Relaxed structures: KGdCr2O6

Biaxial strain was applied to KGdCr2O6 in the (001) plane. Positive strain is tensile. The atoms and the rest of the lattice relaxed, so that the only stress is the imposed one.

KGdCr2O6 (P4/mmm), -1.5% biaxial strain in the (001) plane, spin-polarized, relaxed in PBE (VASP):
{"group": "P4/mmm", "cell": {"a": 3.808, "c": 7.548}, "sites": [["Cr", "2g", 0, 0, 0.2436], ["Gd", "1d", 0.5, 0.5, 0.5], ["K", "1c", 0.5, 0.5, 0], ["O", "1a", 0, 0, 0], ["O", "1b", 0, 0, 0.5], ["O", "4i", 0, 0.5, 0.2761]]}

KGdCr2O6 (P4/mmm), -3% biaxial strain in the (001) plane, spin-polarized, relaxed in PBE (VASP):
{"group": "P4/mmm", "cell": {"a": 3.75, "c": 7.677}, "sites": [["Cr", "2g", 0, 0, 0.2417], ["Gd", "1d", 0.5, 0.5, 0.5], ["K", "1c", 0.5, 0.5, 0], ["O", "1a", 0, 0, 0], ["O", "1b", 0, 0, 0.5], ["O", "4i", 0, 0.5, 0.2746]]}

KGdCr2O6 (P4/mmm), -4.5% biaxial strain in the (001) plane, spin-polarized, relaxed in PBE (VASP):
{"group": "P4/mmm", "cell": {"a": 3.692, "c": 7.822}, "sites": [["Cr", "2g", 0, 0, 0.2395], ["Gd", "1d", 0.5, 0.5, 0.5], ["K", "1c", 0.5, 0.5, 0], ["O", "1a", 0, 0, 0], ["O", "1b", 0, 0, 0.5], ["O", "4i", 0, 0.5, 0.2734]]}

KGdCr2O6 (P4/mmm), -4.5% biaxial strain in the (001) plane, other dimensions held, spin-polarized, relaxed in PBE (VASP):
{"group": "P4/mmm", "cell": {"a": 3.692, "c": 7.45}, "sites": [["Cr", "2g", 0, 0, 0.2418], ["Gd", "1d", 0.5, 0.5, 0.5], ["K", "1c", 0.5, 0.5, 0], ["O", "1a", 0, 0, 0], ["O", "1b", 0, 0, 0.5], ["O", "4i", 0, 0.5, 0.2736]]}
